Relaxed structures: BiN2F5

Shear strain was applied to BiN2F5 between [010] and [100]. The strain is the decrease of the right angle between them, in hundredths of a radian. Indices refer to the conventional cell of the ordered crystal (Immm). Only the atoms relaxed in the strained cells.

BiN2F5 (Immm), relaxed in LDA (SIESTA) (doubtful: it relaxed to a cell whose proportions differ from the given one's by over 8%):
{"group": "Immm", "cell": {"a": 4.304, "b": 6.842, "c": 8.278}, "sites": [["Bi", "2a", 0, 0, 0], ["F", "2b", 0, 0.5, 0.5], ["F", "8l", 0, 0.2057, 0.1703], ["N", "4h", 0, 0.0823, 0.5]]}

BiN2F5 (Immm), +1.2% shear strain between [010] and [100], relaxed in r2SCAN+D3(BJ) (our DFT code):
{"group": "C2/m", "cell": {"a": 8.51, "b": 8.903, "c": 4.278, "beta": 119.49}, "sites": [["Bi", "2a", 0, 0, 0], ["F", "2c", 0, 0, 0.5], ["F", "8j", 0.1862, 0.1568, 0.184], ["N", "4i", 0.0737, 0.5, 0.0771]]}

BiN2F5 (Immm), +1.2% shear strain between [010] and [100], relaxed in rVV10 (our DFT code):
{"group": "C2/m", "cell": {"a": 8.464, "b": 8.868, "c": 4.36, "beta": 120.31}, "sites": [["Bi", "2a", 0, 0, 0], ["F", "2c", 0, 0, 0.5], ["F", "8j", 0.1931, 0.1608, 0.1915], ["N", "4i", 0.0755, 0.5, 0.078]]}

BiN2F5 (Immm), +1.2% shear strain between [010] and [100], relaxed in HSE06+D3(BJ) (our DFT code):
{"group": "C2/m", "cell": {"a": 8.671, "b": 9.024, "c": 4.26, "beta": 118.74}, "sites": [["Bi", "2a", 0, 0, 0], ["F", "2c", 0, 0, 0.5], ["F", "8j", 0.1803, 0.1534, 0.1775], ["N", "4i", 0.0714, 0.5, 0.0769]]}

BiN2F5 (Immm), +1.2% shear strain between [010] and [100], relaxed in LDA (SIESTA) (doubtful: it relaxed to a cell whose proportions differ from the given one's by over 8%):
{"group": "C2/m", "cell": {"a": 8.039, "b": 8.278, "c": 4.304, "beta": 121.68}, "sites": [["Bi", "2a", 0, 0, 0], ["F", "2c", 0, 0, 0.5], ["F", "8j", 0.2057, 0.1703, 0.2034], ["N", "4i", 0.0819, 0.5, 0.0927]]}

BiN2F5 (Immm), +2.4% shear strain between [010] and [100], relaxed in LDA (SIESTA) (doubtful: it relaxed to a cell whose proportions differ from the given one's by over 8%):
{"group": "C2/m", "cell": {"a": 7.996, "b": 8.278, "c": 4.304, "beta": 121.18}, "sites": [["Bi", "2a", 0, 0, 0], ["F", "2c", 0, 0, 0.5], ["F", "8j", 0.2054, 0.1705, 0.2103], ["N", "4i", 0.0814, 0.5, 0.0594]]}

BiN2F5 (Immm), +3.6% shear strain between [010] and [100], relaxed in r2SCAN+D3(BJ) (our DFT code) (doubtful):
{"group": "C2/m", "cell": {"a": 8.422, "b": 8.903, "c": 4.279, "beta": 118.45}, "sites": [["Bi", "2a", 0, 0, 0], ["F", "2c", 0, 0, 0.5], ["F", "8j", 0.1863, 0.1568, 0.18], ["N", "4i", 0.0734, 0.5, 0.0828]]}

BiN2F5 (Immm), +3.6% shear strain between [010] and [100], relaxed in rVV10 (our DFT code):
{"group": "C2/m", "cell": {"a": 8.375, "b": 8.868, "c": 4.36, "beta": 119.29}, "sites": [["Bi", "2a", 0, 0, 0], ["F", "2c", 0, 0, 0.5], ["F", "8j", 0.1931, 0.1608, 0.1889], ["N", "4i", 0.0753, 0.5, 0.0803]]}

BiN2F5 (Immm), +3.6% shear strain between [010] and [100], relaxed in HSE06+D3(BJ) (our DFT code):
{"group": "C2/m", "cell": {"a": 8.582, "b": 9.024, "c": 4.261, "beta": 117.68}, "sites": [["Bi", "2a", 0, 0, 0], ["F", "2c", 0, 0, 0.5], ["F", "8j", 0.1803, 0.1534, 0.1725], ["N", "4i", 0.0709, 0.5, 0.084]]}

BiN2F5 (Immm), +3.6% shear strain between [010] and [100], relaxed in LDA (SIESTA) (doubtful: it relaxed to a cell whose proportions differ from the given one's by over 8%):
{"group": "C2/m", "cell": {"a": 7.952, "b": 8.278, "c": 4.304, "beta": 120.68}, "sites": [["Bi", "2a", 0, 0, 0], ["F", "2c", 0, 0, 0.5], ["F", "8j", 0.2055, 0.1704, 0.2077], ["N", "4i", 0.0823, 0.5, 0.0736]]}
